Crystal record: BiAsTe (P3m1)

This crystal was built from BiSbTe (P3m1; itself made from Sb2Te by substitution) by replacing Sb by As.

Method
PBE+D3(BJ): plane-wave DFT (GPAW), gave the structure

Computing times, on virtual CPUs of a shared server
Method | k-points | One run
PBE+D3(BJ) (GPAW) | 8×8×2 | 2.2 min on 2 CPUs
r2SCAN+D3(BJ) (VASP) | 8×8×2 | not given
One run is the wall time to compute the 9-atom cell from scratch, at fixed geometry with those k-points, plus any analysis of its bands, orbitals and charges, which differs between methods.

Properties
Formation energy (eV/atom): PBE+D3(BJ) gives −0.041
Volume per atom (Å³): PBE+D3(BJ) gives 28.76

It has no band gap in PBE+D3(BJ).

Structure
The crystal is trigonal, P3m1 (No. 156), with a = 4.191 Å, c = 17.015 Å. Its sites are As 1a (0, 0, 0.6569), 1a (0, 0, 0.3315), 1c (2/3, 1/3, 0.1206); Te 1a (0, 0, 0.0168), 1c (2/3, 1/3, 0.7841), 1b (1/3, 2/3, 0.2084); Bi 1c (2/3, 1/3, 0.4174), 1b (1/3, 2/3, 0.8931), 1b (1/3, 2/3, 0.5710).